Relaxed structures: In3PAs2

One point defect at a time was put into In3PAs2: P vacancy; As vacancy (site 1 of 2); F interstitial. The perfect cell has 36 atoms. Its lattice was held, and the atoms relaxed.

A neutral P vacancy in In3PAs2 (P63mc), 36-atom cell, spin-polarized, relaxed in r2SCAN (VASP):
{"group": "P31m", "cell": {"a": 7.38, "c": 21.017}, "sites": [["As", "1a", 0, 0, 0.0447], ["As", "1a", 0, 0, 0.3725], ["As", "2b", "1/3", "2/3", 0.0384], ["As", "2b", "1/3", "2/3", 0.3787], ["As", "3c", 0, 0.6746, 0.5493], ["As", "3c", 0, 0.6831, 0.8681], ["In", "1a", 0, 0, 0.1712], ["In", "1a", 0, 0, 0.4981], ["In", "1a", 0, 0, 0.8014], ["In", "2b", "1/3", "2/3", 0.1661], ["In", "2b", "1/3", "2/3", 0.5069], ["In", "2b", "1/3", "2/3", 0.8317], ["In", "3c", 0, 0.662, 0.3314], ["In", "3c", 0, 0.674, 0.9953], ["In", "3c", 0, 0.6814, 0.6774], ["P", "2b", "1/3", "2/3", 0.7098], ["P", "3c", 0, 0.6636, 0.208]]}

A neutral P vacancy in In3PAs2 (P63mc), 36-atom cell, spin-polarized, relaxed in PBEsol (Quantum ESPRESSO):
{"group": "P31m", "cell": {"a": 7.35, "c": 20.954}, "sites": [["As", "1a", 0, 0, 0.0453], ["As", "1a", 0, 0, 0.3719], ["As", "2b", "1/3", "2/3", 0.0377], ["As", "2b", "1/3", "2/3", 0.3795], ["As", "3c", 0, 0.6759, 0.5502], ["As", "3c", 0, 0.6858, 0.8673], ["In", "1a", 0, 0, 0.172], ["In", "1a", 0, 0, 0.4976], ["In", "1a", 0, 0, 0.7981], ["In", "2b", "1/3", "2/3", 0.1658], ["In", "2b", "1/3", "2/3", 0.508], ["In", "2b", "1/3", "2/3", 0.8315], ["In", "3c", 0, 0.661, 0.3313], ["In", "3c", 0, 0.6751, 0.9947], ["In", "3c", 0, 0.6839, 0.6784], ["P", "2b", "1/3", "2/3", 0.7098], ["P", "3c", 0, 0.663, 0.2079]]}

A neutral As vacancy (site 1 of 2) in In3PAs2 (P63mc), 36-atom cell, spin-polarized, relaxed in r2SCAN (VASP):
{"group": "P31m", "cell": {"a": 7.38, "c": 21.017}, "sites": [["As", "1a", 0, 0, 0.5411], ["As", "2b", "1/3", "2/3", 0.5483], ["As", "2b", "1/3", "2/3", 0.8709], ["As", "3c", 0, 0.3283, 0.0382], ["As", "3c", 0, 0.3363, 0.3738], ["In", "1a", 0, 0, 0.3316], ["In", "1a", 0, 0, 0.6669], ["In", "1a", 0, 0, 0.9868], ["In", "2b", "1/3", "2/3", 0.3276], ["In", "2b", "1/3", "2/3", 0.6771], ["In", "2b", "1/3", "2/3", 0.9957], ["In", "3c", 0, 0.2917, 0.838], ["In", "3c", 0, 0.3288, 0.1658], ["In", "3c", 0, 0.3381, 0.5013], ["P", "1a", 0, 0, 0.2081], ["P", "2b", "1/3", "2/3", 0.204], ["P", "3c", 0, 0.3247, 0.7133]]}

A neutral As vacancy (site 1 of 2) in In3PAs2 (P63mc), 36-atom cell, spin-polarized, relaxed in PBEsol (Quantum ESPRESSO):
{"group": "P31m", "cell": {"a": 7.35, "c": 20.954}, "sites": [["As", "1a", 0, 0, 0.5409], ["As", "2b", "1/3", "2/3", 0.5495], ["As", "2b", "1/3", "2/3", 0.8709], ["As", "3c", 0, 0.3252, 0.0373], ["As", "3c", 0, 0.3371, 0.3738], ["In", "1a", 0, 0, 0.3319], ["In", "1a", 0, 0, 0.6667], ["In", "1a", 0, 0, 0.9815], ["In", "2b", "1/3", "2/3", 0.3268], ["In", "2b", "1/3", "2/3", 0.6786], ["In", "2b", "1/3", "2/3", 0.996], ["In", "3c", 0, 0.2892, 0.839], ["In", "3c", 0, 0.3277, 0.1652], ["In", "3c", 0, 0.3392, 0.5015], ["P", "1a", 0, 0, 0.2085], ["P", "2b", "1/3", "2/3", 0.2032], ["P", "3c", 0, 0.3234, 0.7143]]}

A neutral F interstitial in In3PAs2 (P63mc), 36-atom cell, relaxed in r2SCAN (VASP):
{"group": "P31m", "cell": {"a": 7.38, "c": 21.017}, "sites": [["As", "3c", 0, 0.3313, 0.8742], ["As", "3c", 0, 0.3402, 0.542], ["As", "3c", 0, 0.6662, 0.0432], ["As", "3c", 0, 0.6671, 0.373], ["F", "1a", 0, 0, 0.6282], ["In", "3c", 0, 0.3019, 0.6687], ["In", "3c", 0, 0.3326, 0.9992], ["In", "3c", 0, 0.3334, 0.3293], ["In", "3c", 0, 0.6639, 0.8283], ["In", "3c", 0, 0.6666, 0.1691], ["In", "3c", 0, 0.6728, 0.4994], ["P", "3c", 0, 0.3334, 0.2071], ["P", "3c", 0, 0.6471, 0.7082]]}

A neutral F interstitial in In3PAs2 (P63mc), 36-atom cell, relaxed in PBEsol (Quantum ESPRESSO):
{"group": "P31m", "cell": {"a": 7.35, "c": 20.954}, "sites": [["As", "3c", 0, 0.3313, 0.8741], ["As", "3c", 0, 0.3402, 0.5425], ["As", "3c", 0, 0.6661, 0.0433], ["As", "3c", 0, 0.6671, 0.3732], ["F", "1a", 0, 0, 0.6274], ["In", "3c", 0, 0.3021, 0.669], ["In", "3c", 0, 0.3325, 0.9991], ["In", "3c", 0, 0.3334, 0.3291], ["In", "3c", 0, 0.6641, 0.828], ["In", "3c", 0, 0.6666, 0.1693], ["In", "3c", 0, 0.673, 0.4994], ["P", "3c", 0, 0.3334, 0.2071], ["P", "3c", 0, 0.6467, 0.7079]]}
